Crystal record: Cr2Cu3Ge (P63/mmc)

Cr2Cu3Ge was derived from Mn2Cu3Ge (P63/mmc) by replacing Mn by Cr.

We optimised the atoms and lattice with plane-wave r2SCAN in VASP, keeping the symmetry. For comparison we relaxed it with PBEsol (VASP) and the machine-learned potential SevenNet-0.

Computing times, on virtual CPUs of a shared Intel Xeon server
Method | k-points | One run
r2SCAN (VASP) | 8×8×5 | not given
PBEsol (VASP) | 8×8×5 | not given
MS2 (VASP) | 8×8×5 | not given
OFR2 (VASP) | 8×8×5 | not given
SevenNet-0 | n/a | under 1 s on 1 CPU
PBEsol+DMFT (w2dynamics) | 8×8×4 | 8.1 min on 8 CPUs
One run is the wall time to compute the 12-atom cell from scratch, at fixed geometry with those k-points, plus any analysis of its bands, orbitals and charges, which differs between methods. DMFT's k-points and times are for primitive cells, which can have fewer atoms, and one run covers its bands and all the iterations of its loop.

A machine-learned potential finds that this structure, once disturbed, distorts and gains at least 5 meV per atom. r2SCAN tends to overstate a metal's moments. Optical values are for the mean permittivity over polarisations, from direct transitions, broadened by 0.1 eV or more, and lack excitons, local fields and phonons. They have a k-mesh of their own (12×12×8), which can leave them a few per cent off. Free electrons have Gaussian fillings of 0.2 eV here, and an assumed damping of 0.1 eV. In tests on known metals, the reflectance of orange or red light was typically 5 points off, but up to 30 in coloured ones such as copper and gold. In tests on known crystals, the index and extinction at 193 nm were typically 0.1 off, and at times 0.6. Bulk Cr2Cu3Ge was computed with parallel spins. At its relaxed geometry under PBEsol, one antiparallel start ends about 455 meV per magnetic atom lower, so the moment, gap and stability given are not the ground state's.

The crystal is hexagonal (P63/mmc). Its primitive cell in extended XYZ format, in Å:
12
Lattice="4.8885 0 0 -2.4442 4.2336 0 0 0 7.9388" pbc="T T T"
Cr 0 2.822 0.482
Cr 2.444 1.411 7.456
Cr 2.444 1.411 4.452
Cr 0 2.822 3.487
Cu 2.444 2.789 1.985
Cu 0 1.444 5.954
Cu -1.193 3.511 5.954
Cu 3.638 0.722 1.985
Cu 1.251 0.722 1.985
Cu 1.193 3.511 5.954
Ge 0 0 0
Ge 0 0 3.969

Formation energy (eV/atom): r2SCAN gives 0.070, PBEsol gives 0.259, SevenNet-0 gives 0.149
Spin moment per atom (μB): r2SCAN gives 1.36, PBEsol gives 1.17
Volume per atom (Å³): r2SCAN gives 13.69, PBEsol gives 13.04, SevenNet-0 gives 13.09
Reflectance at 589 nm (%): r2SCAN gives 58.0, PBEsol gives 55.8
Refractive index at 589 nm: r2SCAN gives 2.46, PBEsol gives 2.82
Extinction coefficient at 193 nm: r2SCAN gives 1.82, PBEsol gives 2.01

It has no band gap in r2SCAN. Dynamical mean-field theory (PBEsol+DMFT in w2dynamics; U = 4.5 eV and J = 0.7 eV on Cr d) describes the paramagnet at 600 K. Such results depend on U and J. The paramagnet is a bad metal, in which d electrons of Cr scatter too strongly to form quasiparticles, so it has no mass enhancement. It has unscreened d moments of up to 4.3 μB.

At 0 K, SevenNet-0 finds no imaginary vibration in a supercell of 48 atoms. In r2SCAN it is unstable against its elements.